Relaxed structures: MgCdTe2

In MgCdTe2, one Cd atom in 8 (site 1 of 2) was replaced by Ga, Ag or Hg. All runs used one cell of 32 atoms, in which the atoms and the lattice relaxed.

MgCdTe2 (P1), relaxed in r2SCAN:
32
Lattice="-6.241 -2.305 -7.8373 -7.638 6.9152 -0.0004 9.035 2.3051 -7.8366" pbc="T T T"
Te -4.166 4.61 -14.245
Cd -1.368 4.611 -13.737
Te -0.69 2.305 -12.227
Cd 2.111 2.305 -11.754
Cd -5.527 4.61 -11.754
Te -4.82 2.305 -10.25
Te -4.82 6.915 -10.25
Te 2.818 4.61 -10.25
Mg -2.064 2.305 -9.789
Mg -9.702 4.61 -9.789
Mg -2.064 6.915 -9.789
Te -1.353 0 -8.367
Te -8.991 2.305 -8.367
Te 6.285 2.305 -8.366
Te -1.353 4.61 -8.367
Mg 1.394 0 -7.839
Mg -6.244 2.305 -7.839
Mg 1.394 4.61 -7.839
Te -5.563 0 -6.408
Te 2.075 2.305 -6.408
Te -5.563 4.61 -6.408
Cd -2.765 0 -5.9
Cd 4.873 2.306 -5.9
Cd -2.765 4.611 -5.9
Te -2.087 2.305 -4.39
Te -9.725 4.611 -4.39
Te -2.087 6.916 -4.39
Cd 0.714 2.305 -3.917
Cd -6.924 4.61 -3.917
Te -6.217 6.915 -2.413
Mg -3.46 2.305 -1.952
Mg -0.003 0 -0.002

MgCdTe2 (P1), relaxed in PBEsol:
32
Lattice="-6.197 -2.2884 -7.779 -7.5838 6.8651 -0.0007 8.9707 2.2885 -7.7778" pbc="T T T"
Te -4.125 4.577 -14.125
Cd -1.355 4.577 -13.629
Te -0.677 2.289 -12.146
Cd 2.094 2.289 -11.669
Cd -5.49 4.577 -11.67
Te -4.798 2.289 -10.189
Te 2.786 4.577 -10.189
Te -4.798 6.865 -10.189
Mg -2.053 2.288 -9.721
Mg -9.637 4.576 -9.722
Mg -2.053 6.865 -9.721
Te -1.352 0 -8.294
Te -8.935 2.288 -8.295
Te 6.232 2.288 -8.293
Te -1.352 4.576 -8.294
Mg 1.386 0 -7.777
Mg -6.198 2.288 -7.777
Mg 8.97 2.288 -7.776
Mg 1.386 4.577 -7.777
Te -5.512 0 -6.346
Te 2.072 2.288 -6.346
Te -5.512 4.577 -6.346
Cd -2.742 0 -5.85
Cd -2.742 4.577 -5.85
Cd 4.842 2.289 -5.85
Te -2.063 2.289 -4.368
Te -9.647 4.577 -4.368
Te -2.063 6.866 -4.368
Cd 0.707 2.289 -3.891
Cd -6.877 4.577 -3.892
Te -6.185 6.865 -2.411
Mg -3.44 2.288 -1.943

Ga substituting for Cd (site 1 of 2) in MgCdTe2 (P1), 1 in 8, spin-polarized, relaxed in r2SCAN:
32
Lattice="-6.2421 -2.3048 -7.8377 -7.6407 6.9181 -0.0004 9.0377 2.3055 -7.838" pbc="T T T"
Te -4.168 4.613 -14.25
Cd -1.37 4.612 -13.737
Te -0.66 2.308 -12.225
Ga 2.118 2.305 -11.754
Cd -5.527 4.609 -11.757
Te 2.81 4.596 -10.267
Te -4.829 6.934 -10.265
Te -4.817 2.306 -10.25
Mg -2.06 2.307 -9.791
Mg -9.705 4.61 -9.788
Mg -2.067 6.919 -9.788
Te -1.352 0 -8.369
Te -8.994 2.304 -8.366
Te 6.283 2.308 -8.365
Te -1.353 4.613 -8.369
Mg 1.396 0.002 -7.841
Mg -6.245 2.307 -7.842
Mg 1.395 4.611 -7.842
Te -5.572 0.002 -6.391
Te 2.075 2.308 -6.408
Te -5.564 4.614 -6.413
Cd -2.764 0.001 -5.901
Cd 4.872 2.306 -5.895
Cd -2.766 4.613 -5.901
Te -2.089 2.307 -4.39
Te -9.731 4.612 -4.388
Te -2.088 6.918 -4.387
Cd 0.715 2.305 -3.914
Cd -6.927 4.616 -3.922
Te -6.219 6.917 -2.412
Mg -3.466 2.306 -1.953
Mg -0.005 0.001 -0.003

Ga substituting for Cd (site 1 of 2) in MgCdTe2 (P1), 1 in 8, spin-polarized, relaxed in PBEsol:
32
Lattice="-6.2005 -2.289 -7.78 -7.5883 6.8686 -0.0009 8.9748 2.2887 -7.778" pbc="T T T"
Te -4.129 4.58 -14.129
Cd -1.36 4.578 -13.627
Te -0.643 2.289 -12.144
Ga 2.1 2.289 -11.67
Cd -5.494 4.575 -11.672
Te -4.797 2.288 -10.189
Te 2.778 4.56 -10.208
Te -4.81 6.888 -10.208
Mg -2.052 2.289 -9.724
Mg -9.645 4.576 -9.719
Mg -2.059 6.869 -9.717
Te -1.351 -0.001 -8.297
Te -8.941 2.286 -8.291
Te 6.23 2.291 -8.29
Te -1.351 4.578 -8.296
Mg 1.387 0.002 -7.779
Mg -6.201 2.29 -7.78
Mg 1.388 4.579 -7.78
Te -5.513 4.58 -6.352
Te -5.523 0.001 -6.324
Te 2.072 2.291 -6.346
Cd -2.739 0 -5.85
Cd -2.743 4.58 -5.851
Cd 4.84 2.287 -5.843
Te -2.066 2.29 -4.367
Te -9.657 4.578 -4.365
Te -2.066 6.867 -4.364
Cd 0.707 2.288 -3.889
Cd -6.883 4.583 -3.899
Te -6.189 6.867 -2.41
Mg -3.446 2.29 -1.942
Mg -0.004 0.002 -0.001

Ag substituting for Cd (site 1 of 2) in MgCdTe2 (P1), 1 in 8, relaxed in r2SCAN:
32
Lattice="-6.2437 -2.295 -7.8697 -7.6298 6.9071 -0.016 8.9732 2.2625 -7.8069" pbc="T T T"
Te -4.221 4.583 -14.256
Cd -1.431 4.553 -13.736
Te -0.677 2.286 -12.245
Cd -5.555 4.619 -11.75
Ag 2.064 2.272 -11.746
Te -4.837 2.29 -10.272
Te 2.753 4.526 -10.257
Te -4.86 6.923 -10.284
Mg -2.07 2.289 -9.827
Mg -9.716 4.6 -9.826
Mg -2.124 6.871 -9.794
Te -1.38 -0.008 -8.379
Te -8.995 2.305 -8.402
Te 6.226 2.263 -8.352
Te -1.381 4.578 -8.371
Mg -6.248 -2.281 -7.865
Mg 1.375 -0.013 -7.855
Mg -6.252 2.277 -7.843
Mg 1.369 4.586 -7.846
Te -5.599 -0.011 -6.404
Te 2.041 2.283 -6.401
Te -5.579 4.594 -6.422
Cd -2.82 -0.008 -5.921
Cd 4.839 2.312 -5.874
Cd -2.787 4.592 -5.908
Te -2.108 2.288 -4.4
Te -9.72 4.606 -4.428
Te -2.107 6.896 -4.395
Cd 0.687 2.291 -3.914
Cd -6.927 4.563 -3.916
Te -6.226 6.893 -2.434
Mg -3.486 2.302 -1.957

Ag substituting for Cd (site 1 of 2) in MgCdTe2 (P1), 1 in 8, relaxed in PBEsol:
32
Lattice="-6.1967 -2.2791 -7.8157 -7.5671 6.8605 -0.0205 8.8909 2.243 -7.7404" pbc="T T T"
Te -4.186 4.551 -14.135
Cd -1.427 4.517 -13.625
Te -0.657 2.267 -12.167
Ag 2.033 2.254 -11.655
Cd -5.52 4.582 -11.661
Te -4.815 2.27 -10.214
Te 2.703 4.48 -10.204
Te -4.849 6.884 -10.237
Mg -2.059 2.273 -9.765
Mg -9.645 4.57 -9.763
Mg -2.127 6.82 -9.725
Te -1.382 -0.007 -8.307
Te 6.157 2.243 -8.276
Te -8.931 2.291 -8.336
Te -1.383 4.545 -8.3
Mg -6.198 -2.261 -7.803
Mg -6.199 2.257 -7.78
Mg 1.357 4.556 -7.784
Mg -6.204 6.843 -7.814
Te -5.528 4.562 -6.36
Te -5.552 -0.011 -6.329
Te 2.03 2.266 -6.339
Cd -2.797 -0.01 -5.873
Cd -2.766 4.557 -5.858
Cd 4.796 2.295 -5.818
Te -2.089 2.269 -4.38
Te -9.636 4.573 -4.413
Te -2.086 6.846 -4.377
Cd 0.674 2.274 -3.887
Cd -6.875 4.535 -3.887
Te -6.191 6.848 -2.435
Mg -3.468 2.289 -1.946

Hg substituting for Cd (site 1 of 2) in MgCdTe2 (P1), 1 in 8, relaxed in r2SCAN:
32
Lattice="-6.2427 -2.3058 -7.8369 -7.6401 6.9179 -0.0004 9.0373 2.3059 -7.8361" pbc="T T T"
Te -4.168 4.609 -14.245
Cd -1.368 4.614 -13.739
Te -0.698 2.306 -12.23
Cd -5.529 4.61 -11.755
Hg 2.111 2.306 -11.748
Te -4.82 2.305 -10.248
Te 2.822 4.623 -10.244
Te -4.818 6.907 -10.245
Mg -2.063 2.306 -9.785
Mg -9.705 4.612 -9.79
Mg -2.06 6.92 -9.792
Te -1.353 -0.001 -8.367
Te -8.994 2.306 -8.369
Te 6.287 2.305 -8.367
Te -1.354 4.613 -8.367
Mg 1.392 0.002 -7.837
Mg -6.248 2.309 -7.837
Mg 1.392 4.609 -7.837
Mg 1.392 9.22 -7.836
Te -5.561 0 -6.414
Te 2.075 2.306 -6.407
Te -5.565 4.614 -6.408
Cd -2.766 0.001 -5.899
Cd 4.875 2.304 -5.901
Cd -2.766 4.613 -5.9
Te -2.086 2.307 -4.392
Te -9.726 4.612 -4.393
Te -2.087 6.918 -4.39
Cd 0.715 2.306 -3.915
Cd -6.926 4.615 -3.918
Te -6.219 6.919 -2.411
Mg -3.457 2.304 -1.954

Hg substituting for Cd (site 1 of 2) in MgCdTe2 (P1), 1 in 8, relaxed in PBEsol:
32
Lattice="-6.1984 -2.2891 -7.7775 -7.5855 6.8675 -0.0007 8.9727 2.2893 -7.7764" pbc="T T T"
Te -4.126 4.576 -14.121
Cd -1.356 4.581 -13.629
Te -0.685 2.29 -12.148
Hg 2.093 2.29 -11.661
Cd -5.492 4.575 -11.668
Te -4.799 2.288 -10.185
Te 2.79 4.59 -10.181
Te -4.796 6.857 -10.183
Mg -2.053 2.289 -9.717
Mg -9.64 4.578 -9.722
Mg -2.05 6.869 -9.723
Te -1.352 -0.001 -8.295
Te -8.938 2.289 -8.295
Te 6.234 2.289 -8.293
Te -1.353 4.579 -8.294
Mg 1.384 0.001 -7.773
Mg -6.202 2.292 -7.773
Mg 1.383 4.576 -7.773
Mg 1.384 9.154 -7.772
Te -5.509 0 -6.349
Te 2.073 2.289 -6.343
Te -5.512 4.58 -6.345
Cd -2.742 0.001 -5.85
Cd 4.843 2.288 -5.85
Cd -2.743 4.579 -5.85
Te -2.062 2.29 -4.37
Te -9.648 4.579 -4.371
Te -2.063 6.868 -4.368
Cd 0.707 2.29 -3.888
Cd -6.879 4.582 -3.891
Te -6.187 6.869 -2.408
Mg -3.437 2.287 -1.945
